Relaxed structures: Ga4P3Sb

In Ga4P3Sb, every Ga atom was replaced by Al or In. Each began in the structure of Ga4P3Sb, and the atoms and the lattice relaxed within its symmetry.

Ga4P3Sb (I-42m), relaxed in LDA (VASP):
{"group": "I-42m", "cell": {"a": 5.56, "c": 11.087}, "sites": [["Ga", "8i", 0.2319, 0.2319, 0.1315], ["P", "2a", 0, 0, 0], ["P", "4d", 0, 0.5, 0.25], ["Sb", "2b", 0, 0, 0.5]]}

Ga4P3Sb (I-42m), relaxed in N12 (VASP):
{"group": "I-42m", "cell": {"a": 5.585, "c": 11.138}, "sites": [["Ga", "8i", 0.2322, 0.2322, 0.1316], ["P", "2a", 0, 0, 0], ["P", "4d", 0, 0.5, 0.25], ["Sb", "2b", 0, 0, 0.5]]}

Al4P3Sb (I-42m), relaxed in N12 (VASP):
{"group": "I-42m", "cell": {"a": 5.579, "c": 11.115}, "sites": [["Al", "8i", 0.231, 0.231, 0.1323], ["P", "2a", 0, 0, 0], ["P", "4d", 0, 0.5, 0.25], ["Sb", "2b", 0, 0, 0.5]]}

In4P3Sb (I-42m), relaxed in N12 (VASP):
{"group": "I-42m", "cell": {"a": 6.014, "c": 11.992}, "sites": [["In", "8i", 0.2335, 0.2335, 0.1313], ["P", "2a", 0, 0, 0], ["P", "4d", 0, 0.5, 0.25], ["Sb", "2b", 0, 0, 0.5]]}

Al4P3Sb (I-42m), held on the lattice of Ga4P3Sb, relaxed in r2SCAN (VASP):
{"group": "I-42m", "cell": {"a": 5.62, "c": 11.21}, "sites": [["Al", "8i", 0.2314, 0.2314, 0.132], ["P", "2a", 0, 0, 0], ["P", "4d", 0, 0.5, 0.25], ["Sb", "2b", 0, 0, 0.5]]}

Al4P3Sb (I-42m), held on the lattice of Ga4P3Sb, relaxed in PBEsol (Quantum ESPRESSO):
{"group": "I-42m", "cell": {"a": 5.603, "c": 11.169}, "sites": [["Al", "8i", 0.2314, 0.2314, 0.1321], ["P", "2a", 0, 0, 0], ["P", "4d", 0, 0.5, 0.25], ["Sb", "2b", 0, 0, 0.5]]}

Al4P3Sb (I-42m), held on the lattice of Ga4P3Sb, relaxed in N12 (VASP):
{"group": "I-42m", "cell": {"a": 5.585, "c": 11.138}, "sites": [["Al", "8i", 0.231, 0.231, 0.1323], ["P", "2a", 0, 0, 0], ["P", "4d", 0, 0.5, 0.25], ["Sb", "2b", 0, 0, 0.5]]}
